Computed properties of MgY2S3 (P-3m1)

The starting structure is a calculated one from the Open Quantum Materials Database.

Method
We optimised the atoms and lattice with plane-wave r2SCAN in our DFT code, keeping the symmetry. For comparison we relaxed it with PBEsol (our DFT code).

Computing times, on virtual CPUs of a shared AMD EPYC server
Method | k-points | One run
r2SCAN (our DFT code) | 11×11×4 | 29 s on 1 CPU
PBEsol (our DFT code) | 11×11×4 | 17 s on 1 CPU
SCAN (GPAW) | 11×11×4 | not given
TM (VASP) | 11×11×4 | not given
HSE06 (our DFT code) | 9×9×3 | 45 s on 2 CPUs
One run is the wall time to compute the 6-atom cell from scratch, at fixed geometry with those k-points, plus any analysis of its bands, orbitals and charges, which differs between methods.

The formation energy's elemental references include the S8 molecule. The plasma energy is the unscreened one, from the bands' slopes on the Fermi surface, which was sampled on a fine grid of its own, and not on the k-mesh. It is not the plasmon's energy, which is shifted by transitions between bands. Among metals that have been measured, Drude fits to optical data mostly come within 10% of such values for simple and noble metals. They are up to about 40% lower for transition metals and their compounds, and lower still for strongly correlated ones. The mean over directions is a root mean square, and can be far from the value in any one direction: here the values in the basal plane and along c differ by a factor of up to 3.8. The resistivity is only the part that phonons cause in a perfect, ordered crystal, by the Boltzmann equation with harmonic phonons and no thermal expansion. In tests, half of 74 compounds measured 1.1 to 2 times r2SCAN's value, or 1.2 to 2.1 times PBEsol's, in part from their defects. A quarter measured more, carbides often several times as much, and a few about a third less than was computed. The mean over directions is the inverse of the mean conductivity, and is near a polycrystal's value.

Structure
The crystal is trigonal (P-3m1). Its primitive cell in fractional coordinates:
a, b, c = 3.821, 3.821, 9.551 Å; α, β, γ = 90°, 90°, 120°
Mg 0 0 0
S 0 0 0.5
S 0.3333 0.6667 0.8482
S 0.6667 0.3333 0.1518
Y 0.3333 0.6667 0.3397
Y 0.6667 0.3333 0.6603

Stability
At 0 K, r2SCAN finds no imaginary vibration in a supercell of 192 atoms.

Properties
Method | Formation energy (eV/atom) | Volume per atom (Å³) | Resistivity from phonons at 300 K (mean over directions), in μΩ cm | Drude plasma energy (mean over directions), in eV
r2SCAN | −2.065 | 20.12 | 57.4 | 3.50
PBEsol | −1.905 | 19.53 | 39.5 | 3.57

It has no band gap in r2SCAN, and the states at the Fermi level are mainly Y d. It has none in HSE06 either.